Computed properties of CoPd3Ge2Si2 (P4mm)

CoPd3Ge2Si2 was derived from CoNi3Ge2Si2 (Cmm2; itself made from NiSi by substitution) by replacing Ni by Pd.

VASP relaxed the cell in PBEsol, with PBE PAW potentials (Si, Co, Ge_d, Pd), a 500 eV cutoff, Gaussian smearing of 0.1 eV. A copy was also relaxed with the machine-learned potential PET-OMat-S.

Computing times, on virtual CPUs of a shared server
Method | k-points | One run
PBEsol (VASP) | 9×9×9 | 2.8 min on 1 CPU
PET-OMat-S | n/a | under 1 s on 1 CPU
One run is the wall time to compute the 8-atom cell from scratch, at fixed geometry with those k-points, plus any analysis of its bands, orbitals and charges, which differs between methods.

The density of states is a broadened average over interpolated bands, and can be 20% or more from the value at the Fermi level itself. The properties listed below are for a state with no moment on Co.

{"space_group": "P4mm (No. 99)", "abc_angstrom": [4.697, 4.697, 5.051], "angles": [90, 90, 90], "sites": [["Si", "1b", 0.5, 0.5, 0.1615], ["Si", "1a", 0, 0, 0.1542], ["Co", "1a", 0, 0, 0.6852], ["Pd", "2c", 0, 0.5, 0.3347], ["Pd", "1b", 0.5, 0.5, 0.6554], ["Ge", "2c", 0, 0.5, 0.8371]]}

At 0 K, PET-OMat-S finds no imaginary vibration in a supercell of 64 atoms.

Formation energy (eV/atom): PBEsol gives −0.432, PET-OMat-S gives −0.346
Volume per atom (Å³): PBEsol gives 13.93, PET-OMat-S gives 14.47
Bulk modulus (GPa): PET-OMat-S gives 146
Density of states at E_F (states/eV per atom): PBEsol gives 0.23

It has no band gap in PBEsol.